Relaxed structures: Ge2H4O2SSe

In Ge2H4O2SSe, every Ge atom was replaced by Si, Sn or Pb. Each began in the structure of Ge2H4O2SSe, and the atoms and the lattice relaxed within its symmetry.

Ge2H4O2SSe (Pc), relaxed in r2SCAN+rVV10:
{"group": "Pc", "cell": {"a": 5.571, "b": 6.245, "c": 8.718, "beta": 109.47}, "sites": [["Ge", "2a", 0.4072, 0.0501, 0.6557], ["Ge", "2a", 0.858, 0.497, 0.883], ["H", "2a", 0.0839, 0.4046, 0.0171], ["H", "2a", 0.3081, 0.1163, 0.4774], ["H", "2a", 0.4709, 0.1788, 0.2105], ["H", "2a", 0.8963, 0.3695, 0.2475], ["O", "2a", 0.0517, 0.0075, 0.1632], ["O", "2a", 0.7561, 0.2684, 0.4877], ["S", "2a", 0.8523, 0.1658, 0.6628], ["Se", "2a", 0.4579, 0.3374, 0.8442]]}

Si2H4O2SSe (Pc), relaxed in r2SCAN+rVV10:
{"group": "Pc", "cell": {"a": 5.597, "b": 6.159, "c": 8.531, "beta": 107.35}, "sites": [["H", "2a", 0.0567, 0.4045, 0.995], ["H", "2a", 0.3348, 0.1331, 0.4931], ["H", "2a", 0.48, 0.1522, 0.2139], ["H", "2a", 0.8812, 0.3732, 0.2362], ["O", "2a", 0.0772, 0.0088, 0.6732], ["O", "2a", 0.7783, 0.2634, 0.4807], ["S", "2a", 0.8535, 0.1743, 0.665], ["Se", "2a", 0.4624, 0.3504, 0.8474], ["Si", "2a", 0.3763, 0.0643, 0.6653], ["Si", "2a", 0.8423, 0.4849, 0.3793]]}

Si2H4O2SSe (Pc), relaxed in rVV10:
{"group": "Pc", "cell": {"a": 5.825, "b": 6.043, "c": 8.835, "beta": 108.13}, "sites": [["H", "2a", 0.0549, 0.4274, 0.9819], ["H", "2a", 0.339, 0.1496, 0.5085], ["H", "2a", 0.4818, 0.1588, 0.2068], ["H", "2a", 0.8462, 0.3665, 0.2263], ["O", "2a", 0.0901, 0.0055, 0.1801], ["O", "2a", 0.7798, 0.2333, 0.4724], ["S", "2a", 0.863, 0.1642, 0.6619], ["Se", "2a", 0.4797, 0.3428, 0.8632], ["Si", "2a", 0.3745, 0.0627, 0.6716], ["Si", "2a", 0.8335, 0.4654, 0.3765]]}

Sn2H4O2SSe (Pc), relaxed in rVV10:
{"group": "Pc", "cell": {"a": 6.057, "b": 6.374, "c": 9.066, "beta": 109.24}, "sites": [["H", "2a", 0.1178, 0.4147, 0.0284], ["H", "2a", 0.2841, 0.1171, 0.4683], ["H", "2a", 0.4359, 0.2324, 0.2141], ["H", "2a", 0.8916, 0.3445, 0.2266], ["O", "2a", 0.0403, 0.0165, 0.1772], ["O", "2a", 0.7718, 0.2458, 0.4893], ["S", "2a", 0.8431, 0.1486, 0.6573], ["Se", "2a", 0.4751, 0.3322, 0.8609], ["Sn", "2a", 0.4033, 0.0262, 0.6578], ["Sn", "2a", 0.8796, 0.4822, 0.8693]]}

Pb2H4O2SSe (Pc), relaxed in rVV10:
{"group": "Pc", "cell": {"a": 6.417, "b": 6.37, "c": 9.462, "beta": 115.03}, "sites": [["H", "2a", 0.0999, 0.0455, 0.3135], ["H", "2a", 0.1062, 0.3707, 0.0117], ["H", "2a", 0.2271, 0.0961, 0.4678], ["H", "2a", 0.3283, 0.4385, 0.752], ["O", "2a", 0.0115, 0.058, 0.1947], ["O", "2a", 0.7796, 0.1829, 0.4632], ["Pb", "2a", 0.3854, 0.1065, 0.1342], ["Pb", "2a", 0.8937, 0.474, 0.3265], ["S", "2a", 0.7967, 0.1287, 0.6275], ["Se", "2a", 0.5141, 0.296, 0.8582]]}

Si2H4O2SSe (Pc), held on the lattice of Ge2H4O2SSe, relaxed in r2SCAN+rVV10:
{"group": "Pc", "cell": {"a": 5.575, "b": 6.241, "c": 8.706, "beta": 109.33}, "sites": [["H", "2a", 0.0671, 0.4123, 0.0008], ["H", "2a", 0.3284, 0.1365, 0.4921], ["H", "2a", 0.4841, 0.1513, 0.207], ["H", "2a", 0.8744, 0.3782, 0.2423], ["O", "2a", 0.0757, 0.0069, 0.6656], ["O", "2a", 0.7684, 0.2687, 0.4819], ["S", "2a", 0.8573, 0.1745, 0.6636], ["Se", "2a", 0.4674, 0.3384, 0.8487], ["Si", "2a", 0.3782, 0.0634, 0.6616], ["Si", "2a", 0.8416, 0.4835, 0.3856]]}

Si2H4O2SSe (Pc), held on the lattice of Ge2H4O2SSe, relaxed in rVV10:
{"group": "Pc", "cell": {"a": 5.664, "b": 6.238, "c": 8.919, "beta": 110.0}, "sites": [["H", "2a", 0.0721, 0.4292, 0.9969], ["H", "2a", 0.3276, 0.1423, 0.4998], ["H", "2a", 0.486, 0.1573, 0.2007], ["H", "2a", 0.8573, 0.3777, 0.2379], ["O", "2a", 0.0801, 0.0048, 0.1686], ["O", "2a", 0.764, 0.2544, 0.4758], ["S", "2a", 0.8606, 0.1695, 0.6616], ["Se", "2a", 0.4781, 0.3286, 0.8585], ["Si", "2a", 0.378, 0.0588, 0.664], ["Si", "2a", 0.8388, 0.4742, 0.3852]]}
